Relaxed structures: BaFeRhO6

In BaFeRhO6 at 1.5 GPa, every Rh atom was replaced by Co or Ir. Each began in the structure of BaFeRhO6, and the atoms and the lattice relaxed at 1.5 GPa within its symmetry.

BaFeRhO6 (P312), at 1.5 GPa, spin-polarized, relaxed in vdW-DF-cx (VASP) (doubtful):
{"group": "P312", "cell": {"a": 5.084, "c": 5.473}, "sites": [["Ba", "1a", 0, 0, 0], ["Fe", "1d", "1/3", "2/3", 0.5], ["O", "6l", 0.0135, 0.401, 0.6927], ["Rh", "1f", "2/3", "1/3", 0.5]]}

BaFeCoO6 (P312), at 1.5 GPa, spin-polarized, relaxed in PBEsol (our DFT code):
{"group": "P312", "cell": {"a": 4.862, "c": 5.68}, "sites": [["Ba", "1a", 0, 0, 0], ["Co", "1f", "2/3", "1/3", 0.5], ["Fe", "1d", "1/3", "2/3", 0.5], ["O", "6l", 0.3829, 0.0004, 0.6792]]}

BaFeCoO6 (P312), at 1.5 GPa, spin-polarized, relaxed in vdW-DF-cx (VASP):
{"group": "P312", "cell": {"a": 4.88, "c": 5.689}, "sites": [["Ba", "1a", 0, 0, 0], ["Co", "1f", "2/3", "1/3", 0.5], ["Fe", "1d", "1/3", "2/3", 0.5], ["O", "6l", 0.3834, 0.0011, 0.6806]]}

BaFeCoO6 (P312), at 1.5 GPa, spin-polarized, relaxed in r2SCAN (our DFT code):
{"group": "P312", "cell": {"a": 4.866, "c": 5.757}, "sites": [["Ba", "1a", 0, 0, 0], ["Co", "1f", "2/3", "1/3", 0.5], ["Fe", "1d", "1/3", "2/3", 0.5], ["O", "6l", 0.3858, 0.0004, 0.6785]]}

BaFeCoO6 (P312), at 1.5 GPa, spin-polarized, relaxed in r2SCAN-L (VASP):
{"group": "P312", "cell": {"a": 4.889, "c": 5.743}, "sites": [["Ba", "1a", 0, 0, 0], ["Co", "1f", "2/3", "1/3", 0.5], ["Fe", "1d", "1/3", "2/3", 0.5], ["O", "6l", 0.3832, 0.0008, 0.6793]]}

BaFeCoO6 (P312), at 1.5 GPa, spin-polarized, relaxed in HSE06 (our DFT code):
{"group": "P312", "cell": {"a": 4.878, "c": 5.695}, "sites": [["Ba", "1a", 0, 0, 0], ["Co", "1f", "2/3", "1/3", 0.5], ["Fe", "1d", "1/3", "2/3", 0.5], ["O", "6l", 0.3944, 0.0004, 0.6815]]}

BaFeIrO6 (P312), at 1.5 GPa, spin-polarized, relaxed in PBEsol (our DFT code):
{"group": "P312", "cell": {"a": 5.095, "c": 5.484}, "sites": [["Ba", "1a", 0, 0, 0], ["Fe", "1d", "1/3", "2/3", 0.5], ["Ir", "1f", "2/3", "1/3", 0.5], ["O", "6l", 0.0122, 0.3977, 0.6892]]}

BaFeIrO6 (P312), at 1.5 GPa, spin-polarized, relaxed in vdW-DF-cx (VASP) (doubtful):
{"group": "P312", "cell": {"a": 5.127, "c": 5.467}, "sites": [["Ba", "1a", 0, 0, 0], ["Fe", "1d", "1/3", "2/3", 0.5], ["Ir", "1f", "2/3", "1/3", 0.5], ["O", "6l", 0.0126, 0.399, 0.6922]]}

BaFeIrO6 (P312), at 1.5 GPa, spin-polarized, relaxed in r2SCAN (our DFT code) (doubtful):
{"group": "P312", "cell": {"a": 5.1, "c": 5.593}, "sites": [["Ba", "1a", 0, 0, 0], ["Fe", "1d", "1/3", "2/3", 0.5], ["Ir", "1f", "2/3", "1/3", 0.5], ["O", "6l", 0.0134, 0.3966, 0.6868]]}

BaFeIrO6 (P312), at 1.5 GPa, spin-polarized, relaxed in r2SCAN-L (VASP) (doubtful):
{"group": "P312", "cell": {"a": 5.135, "c": 5.546}, "sites": [["Ba", "1a", 0, 0, 0], ["Fe", "1d", "1/3", "2/3", 0.5], ["Ir", "1f", "2/3", "1/3", 0.5], ["O", "6l", 0.0142, 0.3978, 0.6901]]}

BaFeIrO6 (P312), at 1.5 GPa, spin-polarized, relaxed in LDA (SIESTA):
{"group": "P312", "cell": {"a": 5.063, "c": 5.388}, "sites": [["Ba", "1a", 0, 0, 0], ["Fe", "1d", "1/3", "2/3", 0.5], ["Ir", "1f", "2/3", "1/3", 0.5], ["O", "6l", 0.0125, 0.4006, 0.6923]]}
